Relaxed structures: ZrS

In ZrS, a fraction x of the S atoms was replaced by Se. Every composition used one cell of 8 atoms with 4 of these sites, and the atoms and the lattice relaxed.

ZrS (P4/nmm), relaxed in r2SCAN (VASP):
{"group": "P4/nmm", "origin": 2, "cell": {"a": 3.59, "c": 5.587}, "sites": [["S", "2c", 0.25, 0.25, 0.3018], ["Zr", "2c", 0.25, 0.25, 0.816]]}

ZrS (P4/nmm), relaxed in SOGGA (VASP):
{"group": "P4/nmm", "origin": 2, "cell": {"a": 3.563, "c": 5.386}, "sites": [["S", "2c", 0.25, 0.25, 0.2987], ["Zr", "2c", 0.25, 0.25, 0.8085]]}

Zr4SeS3 (I4mm), relaxed in PBEsol (VASP):
{"group": "I4mm", "cell": {"a": 5.047, "c": 11.284}, "sites": [["S", "2a", 0, 0, 0.5975], ["S", "4b", 0, 0.5, 0.4007], ["Se", "2a", 0, 0, 0.0887], ["Zr", "2a", 0, 0, 0.3466], ["Zr", "2a", 0, 0, 0.8393], ["Zr", "4b", 0, 0.5, 0.1632]]}

Zr4SeS3 (I4mm), relaxed in SOGGA (VASP):
{"group": "I4mm", "cell": {"a": 5.026, "c": 11.226}, "sites": [["S", "2a", 0, 0, 0.5964], ["S", "4b", 0, 0.5, 0.402], ["Se", "2a", 0, 0, 0.0879], ["Zr", "2a", 0, 0, 0.3466], ["Zr", "2a", 0, 0, 0.8392], ["Zr", "4b", 0, 0.5, 0.1628]]}

Zr2SeS (Imma), relaxed in SOGGA (VASP):
{"group": "Imma", "cell": {"a": 5.064, "b": 5.066, "c": 11.391}, "sites": [["S", "4e", 0, 0.25, 0.1513], ["Se", "4e", 0, 0.25, 0.661], ["Zr", "4e", 0, 0.25, 0.4093], ["Zr", "4e", 0, 0.25, 0.9145]]}

Zr4Se3S (I4mm), relaxed in PBEsol (VASP):
{"group": "I4mm", "cell": {"a": 5.101, "c": 11.791}, "sites": [["S", "2a", 0, 0, 0.8951], ["Se", "2a", 0, 0, 0.4088], ["Se", "4b", 0, 0.5, 0.0911], ["Zr", "2a", 0, 0, 0.1682], ["Zr", "2a", 0, 0, 0.6696], ["Zr", "4b", 0, 0.5, 0.338]]}

Zr4Se3S (I4mm), relaxed in SOGGA (VASP):
{"group": "I4mm", "cell": {"a": 5.08, "c": 11.709}, "sites": [["S", "2a", 0, 0, 0.8971], ["Se", "2a", 0, 0, 0.4101], ["Se", "4b", 0, 0.5, 0.0898], ["Zr", "2a", 0, 0, 0.1672], ["Zr", "2a", 0, 0, 0.6693], ["Zr", "4b", 0, 0.5, 0.3383]]}

ZrSe (P4/nmm), relaxed in r2SCAN (VASP):
{"group": "P4/nmm", "origin": 2, "cell": {"a": 3.653, "c": 6.259}, "sites": [["Se", "2c", 0.25, 0.25, 0.3036], ["Zr", "2c", 0.25, 0.25, 0.8442]]}

ZrSe (P4/nmm), relaxed in PBEsol (VASP):
{"group": "P4/nmm", "origin": 2, "cell": {"a": 3.63, "c": 5.969}, "sites": [["Se", "2c", 0.25, 0.25, 0.3149], ["Zr", "2c", 0.25, 0.25, 0.8347]]}

ZrSe (P4/nmm), relaxed in SOGGA (VASP):
{"group": "P4/nmm", "origin": 2, "cell": {"a": 3.612, "c": 5.935}, "sites": [["Se", "2c", 0.25, 0.25, 0.6815], ["Zr", "2c", 0.25, 0.25, 0.1661]]}
